Tetragonal TmPr4Fe10As10 from first principles

The starting structure is that of NaSr4Fe10As10 (I4/m), with Sr replaced by Pr, and Na replaced by Tm.

VASP relaxed the atoms and the lattice in PBE, with PBE PAW potentials (Fe_pv, As, Pr_3, Tm_3), a 520 eV cutoff, Gaussian smearing of 0.1 eV and 4×4×4 k-points along the computed cell's own vectors. The spins are collinear and spin–orbit coupling is left out, so no moment has an orbital part. An atom's moment is the part within a sphere round it, so the atoms' moments needn't add up to the cell's.

Computing times, on virtual CPUs of a shared server
Method | k-points | Work | Runs | Total CPU time
PBE (VASP) | 4×4×4 | 1 cell of 25 atoms, relaxed | 4 | 19 h
A total includes any relaxation, mostly from another method's geometry, and further runs for band edges, spin states, other properties or references, whose cells and meshes can differ.

The 4f electrons of Pr are frozen in the core, as in Pr³⁺, so no computed moment includes theirs. By Hund's rules the free ion has 3.2 μB, from spin and orbit together, and a crystal's field can lower that. The 4f electrons of Tm are frozen in the core, as in Tm³⁺, so no computed moment includes theirs. By Hund's rules the free ion has 7 μB, from spin and orbit together, and a crystal's field can lower that. The PBE formation energy is against the pure elements, each relaxed by the same method, and has no fitted corrections. In a test on known compounds, such values lay typically 0.05 eV per atom from measured enthalpies, and over 0.18 in one case of ten. It doesn't show whether the crystal is stable against other compounds.

Net spin moment of the 25-atom cell, without the 4f electrons of Pr and Tm: PBE gives 0.00 μB
Formation energy: PBE gives −0.619 eV/atom
Volume: PBE gives 16.62 Å³ per atom

In PBE the state given has no atom with a moment of 0.1 μB or more, and no gap or one of under 0.1 eV. Its spins started with sizes of 3 μB on Fe. The crystal was first relaxed from a start with parallel spins, and two other patterns of signs were then tried at that geometry. Both ended with much the same moments as the first. An order that wasn't tried may lie lower. The relaxation kept the symmetry of the atoms and their starting spins. Any distortions of under 0.02 Å were then averaged out.

The crystal is tetragonal (I4/m). Its 25-atom cell in JSON:
{"lattice_angstrom": [[-4.478, 4.478, 5.1804], [4.478, -4.478, 5.1804], [4.478, 4.478, -5.1804]], "species": ["Fe", "Fe", "Fe", "Fe", "Fe", "Fe", "Fe", "Fe", "Fe", "Fe", "As", "As", "As", "As", "As", "As", "As", "As", "As", "As", "Pr", "Pr", "Pr", "Pr", "Tm"], "fractional": [[0.1465, 0.4448, 0.1], [0.5552, 0.6552, 0.7016], [0.9535, 0.8535, 0.2984], [0.3448, 0.0465, 0.9], [0.75, 0.25, 0.5], [0.4448, 0.3448, 0.2984], [0.8535, 0.5552, 0.9], [0.25, 0.75, 0.5], [0.6552, 0.9535, 0.1], [0.0465, 0.1465, 0.7016], [0.2384, 0.4378, 0.4023], [0.6401, 0.6401, 0.0], [0.0355, 0.8361, 0.5977], [0.4378, 0.0355, 0.1994], [0.8361, 0.2384, 0.8006], [0.3599, 0.3599, 0.0], [0.7616, 0.5622, 0.5977], [0.1639, 0.7616, 0.1994], [0.5622, 0.9645, 0.8006], [0.9645, 0.1639, 0.4023], [0.4004, 0.2005, 0.601], [0.7995, 0.4004, 0.1999], [0.2005, 0.5996, 0.8001], [0.5996, 0.7995, 0.399], [0.0, 0.0, 0.0]]}

Spin moments in μB, without the 4f electrons of Pr and Tm, in the same order of atoms:
PBE: 0.00 0.00 0.00 0.00 0.00 0.00 0.00 0.00 0.00 0.00 0.00 0.00 0.00 0.00 0.00 0.00 0.00 0.00 0.00 0.00 0.00 0.00 0.00 0.00 0.00